Relaxed structures: Pd4NiCuSn2

Shear strain was applied to Pd4NiCuSn2 between [010] and [001]. The strain is the decrease of the right angle between them, in hundredths of a radian. Indices refer to the conventional cell of the ordered crystal (Pmmm). On the tetragonal axes of the simpler crystal in which Ni and Cu aren't told apart, [001] is of the type <001> and [010] is of the type <100>. Only the atoms relaxed in the strained cells.

Pd4NiCuSn2 (Pmmm), relaxed in PBEsol:
{"group": "Pmmm", "cell": {"a": 3.874, "b": 3.997, "c": 7.663}, "sites": [["Cu", "1g", 0, 0.5, 0.5], ["Ni", "1d", 0.5, 0, 0.5], ["Pd", "1b", 0.5, 0, 0], ["Pd", "1e", 0, 0.5, 0], ["Pd", "2t", 0.5, 0.5, 0.2687], ["Sn", "2q", 0, 0, 0.2566]]}

Pd4NiCuSn2 (Pmmm), relaxed in HSE06:
{"group": "Pmmm", "cell": {"a": 3.869, "b": 4.037, "c": 7.748}, "sites": [["Cu", "1g", 0, 0.5, 0.5], ["Ni", "1d", 0.5, 0, 0.5], ["Pd", "1b", 0.5, 0, 0], ["Pd", "1e", 0, 0.5, 0], ["Pd", "2t", 0.5, 0.5, 0.2683], ["Sn", "2q", 0, 0, 0.2547]]}

Pd4NiCuSn2 (Pmmm), relaxed in HISS:
{"group": "Pmmm", "cell": {"a": 3.851, "b": 4.037, "c": 7.73}, "sites": [["Cu", "1g", 0, 0.5, 0.5], ["Ni", "1d", 0.5, 0, 0.5], ["Pd", "1b", 0.5, 0, 0], ["Pd", "1e", 0, 0.5, 0], ["Pd", "2t", 0.5, 0.5, 0.2683], ["Sn", "2q", 0, 0, 0.2552]]}

Pd4NiCuSn2 (Pmmm), +1.5% shear strain between [010] and [001], relaxed in r2SCAN:
{"group": "P2/m", "cell": {"a": 4.029, "b": 3.894, "c": 7.703, "beta": 90.86}, "sites": [["Cu", "1g", 0.5, 0, 0.5], ["Ni", "1f", 0, 0.5, 0.5], ["Pd", "1b", 0, 0.5, 0], ["Pd", "1d", 0.5, 0, 0], ["Pd", "2n", 0.4982, 0.5, 0.27], ["Sn", "2m", 0.0013, 0, 0.7433]]}

Pd4NiCuSn2 (Pmmm), +1.5% shear strain between [010] and [001], relaxed in PBEsol:
{"group": "P2/m", "cell": {"a": 3.997, "b": 3.874, "c": 7.663, "beta": 90.86}, "sites": [["Cu", "1g", 0.5, 0, 0.5], ["Ni", "1f", 0, 0.5, 0.5], ["Pd", "1b", 0, 0.5, 0], ["Pd", "1d", 0.5, 0, 0], ["Pd", "2n", 0.4985, 0.5, 0.2687], ["Sn", "2m", 0.0011, 0, 0.7434]]}

Pd4NiCuSn2 (Pmmm), +1.5% shear strain between [010] and [001], relaxed in HSE06:
{"group": "P2/m", "cell": {"a": 4.037, "b": 3.869, "c": 7.748, "beta": 90.86}, "sites": [["Cu", "1g", 0.5, 0, 0.5], ["Ni", "1f", 0, 0.5, 0.5], ["Pd", "1b", 0, 0.5, 0], ["Pd", "1d", 0.5, 0, 0], ["Pd", "2n", 0.4984, 0.5, 0.2683], ["Sn", "2m", 0.0012, 0, 0.7453]]}

Pd4NiCuSn2 (Pmmm), +3% shear strain between [010] and [001], relaxed in r2SCAN:
{"group": "P2/m", "cell": {"a": 4.03, "b": 3.894, "c": 7.704, "beta": 91.72}, "sites": [["Cu", "1g", 0.5, 0, 0.5], ["Ni", "1f", 0, 0.5, 0.5], ["Pd", "1b", 0, 0.5, 0], ["Pd", "1d", 0.5, 0, 0], ["Pd", "2n", 0.4965, 0.5, 0.2701], ["Sn", "2m", 0.0026, 0, 0.7432]]}

Pd4NiCuSn2 (Pmmm), +3% shear strain between [010] and [001], relaxed in PBEsol:
{"group": "P2/m", "cell": {"a": 3.998, "b": 3.874, "c": 7.664, "beta": 91.72}, "sites": [["Cu", "1g", 0.5, 0, 0.5], ["Ni", "1f", 0, 0.5, 0.5], ["Pd", "1b", 0, 0.5, 0], ["Pd", "1d", 0.5, 0, 0], ["Pd", "2n", 0.497, 0.5, 0.2688], ["Sn", "2m", 0.0021, 0, 0.7433]]}

Pd4NiCuSn2 (Pmmm), +3% shear strain between [010] and [001], relaxed in HSE06:
{"group": "P2/m", "cell": {"a": 4.038, "b": 3.869, "c": 7.749, "beta": 91.72}, "sites": [["Cu", "1g", 0.5, 0, 0.5], ["Ni", "1f", 0, 0.5, 0.5], ["Pd", "1b", 0, 0.5, 0], ["Pd", "1d", 0.5, 0, 0], ["Pd", "2n", 0.4968, 0.5, 0.2684], ["Sn", "2m", 0.0023, 0, 0.7452]]}

Pd4NiCuSn2 (Pmmm), +4.5% shear strain between [010] and [001], relaxed in r2SCAN:
{"group": "P2/m", "cell": {"a": 4.03, "b": 3.894, "c": 7.705, "beta": 92.58}, "sites": [["Cu", "1g", 0.5, 0, 0.5], ["Ni", "1f", 0, 0.5, 0.5], ["Pd", "1b", 0, 0.5, 0], ["Pd", "1d", 0.5, 0, 0], ["Pd", "2n", 0.4948, 0.5, 0.2703], ["Sn", "2m", 0.0039, 0, 0.743]]}

Pd4NiCuSn2 (Pmmm), +4.5% shear strain between [010] and [001], relaxed in PBEsol:
{"group": "P2/m", "cell": {"a": 3.998, "b": 3.874, "c": 7.665, "beta": 92.58}, "sites": [["Cu", "1g", 0.5, 0, 0.5], ["Ni", "1f", 0, 0.5, 0.5], ["Pd", "1b", 0, 0.5, 0], ["Pd", "1d", 0.5, 0, 0], ["Pd", "2n", 0.4955, 0.5, 0.269], ["Sn", "2m", 0.0032, 0, 0.7431]]}

Pd4NiCuSn2 (Pmmm), +4.5% shear strain between [010] and [001], relaxed in HSE06:
{"group": "P2/m", "cell": {"a": 4.038, "b": 3.869, "c": 7.75, "beta": 92.58}, "sites": [["Cu", "1g", 0.5, 0, 0.5], ["Ni", "1f", 0, 0.5, 0.5], ["Pd", "1b", 0, 0.5, 0], ["Pd", "1d", 0.5, 0, 0], ["Pd", "2n", 0.4952, 0.5, 0.2686], ["Sn", "2m", 0.0035, 0, 0.745]]}

Pd4NiCuSn2 (Pmmm), +4.5% shear strain between [010] and [001], relaxed in HISS:
{"group": "P2/m", "cell": {"a": 4.038, "b": 3.85, "c": 7.733, "beta": 92.58}, "sites": [["Cu", "1g", 0.5, 0, 0.5], ["Ni", "1f", 0, 0.5, 0.5], ["Pd", "1b", 0, 0.5, 0], ["Pd", "1d", 0.5, 0, 0], ["Pd", "2n", 0.4948, 0.5, 0.2687], ["Sn", "2m", 0.0042, 0, 0.7445]]}
